Hexagonal BaAl2Sn3 from first principles

BaAl2Sn3 was modelled from BaGa2Sn3 (P6/mmm) by replacing Ga by Al.

Structure relaxed by r2SCAN in our DFT code. Relaxed separately: PBEsol (our DFT code).

Computing times, on virtual CPUs of a shared AMD EPYC server
Method | k-points | One run
r2SCAN (our DFT code) | 7×7×8 | 42 s on 1 CPU
PBEsol (our DFT code) | 7×7×8 | 24 s on 1 CPU
TM (VASP) | 7×7×8 | not given
r2SCAN+SOC (our DFT code) | 7×7×8 | 84 s on 1 CPU
HSE06 (our DFT code) | 6×6×7 | 48 s on 4 CPUs
HISS+SOC (our DFT code) | 6×6×7 | 1.9 min on 16 CPUs
One run is the wall time to compute the 6-atom cell from scratch, at fixed geometry with those k-points, plus any analysis of its bands, orbitals and charges, which differs between methods.

The plasma energy is the unscreened one, from the bands' slopes on the Fermi surface, which was sampled on a fine grid of its own, and not on the k-mesh. It is not the plasmon's energy, which is shifted by transitions between bands. Among metals that have been measured, Drude fits to optical data mostly come within 10% of such values for simple and noble metals. They are up to about 40% lower for transition metals and their compounds, and lower still for strongly correlated ones. The mean over directions is a root mean square. The product ρλ of resistivity and mean free path follows from the Fermi surface alone, which was sampled on a fine grid of its own, and not on the k-mesh. It assumes one mean free path λ for all electrons, and gives neither ρ nor λ by itself. The smaller it is, the less resistivity a thin film's or wire's surfaces add. As a guide to real films it is rough: among metals that have been measured, fits to resistivity against thickness match it for some, and are larger for most, at times tenfold. The mean over directions is a harmonic one.

data_BaAl2Sn3
_symmetry_space_group_name_H-M 'P6/mmm'
_symmetry_Int_Tables_number 191
_cell_length_a 6.706
_cell_length_b 6.706
_cell_length_c 4.345
_cell_angle_alpha 90
_cell_angle_beta 90
_cell_angle_gamma 120
loop_
_atom_site_label
_atom_site_fract_x
_atom_site_fract_y
_atom_site_fract_z
Al1 0.3333 0.6667 0
Sn1 0 0.5 0.5
Ba1 0 0 0

Property | r2SCAN | PBEsol
Formation energy (eV/atom) | −0.114 | −0.176
Volume per atom (Å³) | 28.20 | 27.35
Drude plasma energy (mean over directions), in eV | 6.59 | 6.52
Resistivity times mean free path, ρλ (mean over directions), in 10⁻¹⁶ Ω m² | 11.5 | 11.6

It has no band gap in r2SCAN. It has none in HSE06 or HISS+SOC either.

At 0 K, PBEsol finds an imaginary vibration in a supercell of 324 atoms, which may only come from too few k-points.